Computed properties of Ag7Ga3 (C2/m)

Ag7Ga3 was derived from Ag7Sn3 (C2/m) by replacing Sn by In, then replacing In by Ga.

Method
The geometry is from r2SCAN (500 eV cutoff) under symmetry constraints. Values from the hybrid HSE06, PBEsol and the machine-learned potential SevenNet-0 follow a separate relaxation.

Computing times, on virtual CPUs of a shared AMD EPYC server
Method | k-points | One run
r2SCAN | 8×8×6 | 83 s on 2 CPUs
PBEsol | 8×8×6 | 85 s on 1 CPU
HSE06 | 8×8×6 | 55 s on 16 CPUs
SevenNet-0 | n/a | under 1 s on 1 CPU
One run is the wall time to compute the 10-atom cell from scratch, at fixed geometry with those k-points, plus any analysis of its bands, orbitals and charges, which differs between methods.

HSE06 tends to make a metal's bands too wide and its moments too large, so a GGA is often nearer to measurement. The density of states is a broadened average over interpolated bands, and can be 20% or more from the value at the Fermi level itself.

Structure
The crystal is monoclinic (C2/m). Its primitive cell in extended XYZ format, in Å:
10
Lattice="7.265 -2.0688 0.0936 7.265 2.0688 0.0936 -1.1634 0 5.6065" pbc="T T T"
Ag 0 0 0
Ag 2.233 0 3.428
Ag 11.134 0 2.365
Ag 5.504 0 1.113
Ag 7.863 0 4.681
Ag 5.092 0 3.949
Ag 8.274 0 1.845
Ga -0.582 0 2.803
Ga 2.782 0 0.644
Ga 10.584 0 5.149

Properties
Property | r2SCAN | HSE06 | PBEsol | SevenNet-0
Formation energy (eV/atom) | 0.024 | −0.011 | −0.034 | −0.037
Volume per atom (Å³) | 16.90 | 17.25 | 16.38 | 17.65
Bulk modulus (GPa) | n/a | n/a | 106 | 76
Density of states at E_F (states/eV per atom) | 0.26 | 0.25 | 0.27 | n/a
Highest phonon at Γ (cm⁻¹) | n/a | n/a | 170 | 144

It has no band gap in r2SCAN. It has none in HSE06 either.

Stability
At 0 K, PBEsol finds no imaginary vibration at the zone centre. In r2SCAN it is unstable against its elements.